Relaxed structures: Cd5STe4

Films of Cd5STe4 with (11-20) faces were cut to different thicknesses. Each has the bulk's composition, and bare surfaces. Indices refer to the conventional cell of the ordered crystal (R3m). On the cubic axes of the simpler crystal in which S and Te aren't told apart, (11-20) is of the type {110}. The in-plane lattice was held at the bulk's, and all atoms relaxed.

Cd5STe4 (R3m), relaxed in r2SCAN (VASP):
{"group": "R3m", "cell": {"a": 4.544, "c": 55.662}, "sites": [["Cd", "3a", 0, 0, 0.005], ["Cd", "3a", 0, 0, 0.2001], ["Cd", "3a", 0, 0, 0.3951], ["Cd", "3a", 0, 0, 0.6025], ["Cd", "3a", 0, 0, 0.7976], ["S", "3a", 0, 0, 0.0508], ["Te", "3a", 0, 0, 0.2509], ["Te", "3a", 0, 0, 0.4461], ["Te", "3a", 0, 0, 0.6533], ["Te", "3a", 0, 0, 0.8485]]}

The (11-20) surface of Cd5STe4 (R3m), 4.5 Å film, relaxed in r2SCAN (VASP):
20
Lattice="18.7379 0.0014 0 -1.1021 7.7914 0 0 0 15.2538" pbc="T T F"
Te 12.328 0.393 6.188
Te 4.553 1.716 6.153
Te 7.874 4.951 6.154
Te 0.133 6.267 6.151
S 15.629 3.319 6.708
Cd 6.995 2.53 7.248
Cd 10.324 5.755 7.234
Cd 14.791 1.044 7.306
Cd 2.567 7.091 7.254
Cd 17.945 3.951 7.389
Cd 18.496 0.055 7.865
Cd 10.875 1.86 8.023
Cd 3.118 3.195 7.995
Cd 14.24 4.94 7.952
Cd 6.444 6.426 8.003
S 15.079 7.215 8.55
Te 8.424 1.055 9.099
Te 0.686 2.371 9.102
Te 11.776 4.288 9.07
Te 4.001 5.611 9.097

The (11-20) surface of Cd5STe4 (R3m), 6.8 Å film, relaxed in r2SCAN (VASP):
30
Lattice="18.7379 0.0014 0 -1.1021 7.7914 0 0 0 17.5056" pbc="T T F"
Te 12.32 0.468 6.241
Te 4.375 1.933 6.214
Te 7.723 5.117 6.218
Te -0.187 6.586 6.229
S 15.496 3.382 6.659
Cd 6.997 2.526 6.904
Cd 10.346 5.711 6.896
Cd 2.444 7.165 6.909
Cd 17.869 4.02 6.969
Cd 14.905 0.997 7.108
Te 8.484 1.048 8.752
Cd 11.352 1.383 8.753
Te 0.639 2.492 8.753
Cd 3.493 2.85 8.752
Te 11.797 4.213 8.754
Cd 14.623 4.595 8.754
Te 3.944 5.683 8.752
Cd 6.812 6.028 8.752
S 15 7.236 8.754
Cd 17.589 7.502 8.754
Cd 14.906 0.998 10.4
Cd 17.87 4.02 10.537
Cd 6.997 2.526 10.6
Cd 10.345 5.711 10.61
Cd 2.446 7.165 10.595
S 15.497 3.383 10.849
Te 12.32 0.469 11.266
Te 4.375 1.933 11.291
Te 7.723 5.117 11.287
Te -0.185 6.586 11.278

The (11-20) surface of Cd5STe4 (R3m), 9.0 Å film, relaxed in r2SCAN (VASP):
40
Lattice="18.7379 0.0014 0 -1.1021 7.7914 0 0 0 19.7575" pbc="T T F"
Te 4.353 1.922 6.113
Te 7.789 5.097 6.107
Te -0.167 6.541 6.119
Te 12.362 0.459 6.158
S 15.488 3.382 6.761
Cd 6.914 2.596 6.974
Cd 10.341 5.769 7.004
Cd 2.397 7.208 6.991
Cd 17.847 4.072 7.123
Cd 14.827 1.028 7.321
Cd 11.191 1.513 8.477
Cd 3.373 2.942 8.535
Cd 6.742 6.133 8.492
Cd 17.516 7.581 8.511
Cd 14.585 4.669 8.727
Te 8.385 1.119 8.818
Te 3.924 5.726 8.795
Te 0.568 2.521 8.891
Te 11.764 4.274 8.871
S 14.98 7.275 8.878
Te 12.315 0.379 10.887
S 15.531 3.379 10.88
Te 7.834 5.014 10.939
Te 0.017 6.416 10.867
Cd 15.136 0.773 11.031
Te 4.475 1.831 10.962
Cd 18.066 3.685 11.246
Cd 2.822 6.838 11.223
Cd 7.293 2.237 11.265
Cd 10.64 5.408 11.281
Cd 14.275 4.923 12.437
Cd 18.397 0.176 12.635
Cd 10.891 1.873 12.754
Cd 2.948 3.312 12.766
Cd 6.362 6.492 12.783
S 14.937 7.277 12.997
Te 0.384 2.645 13.638
Te 11.811 4.354 13.601
Te 3.801 5.818 13.644
Te 8.339 1.201 13.651
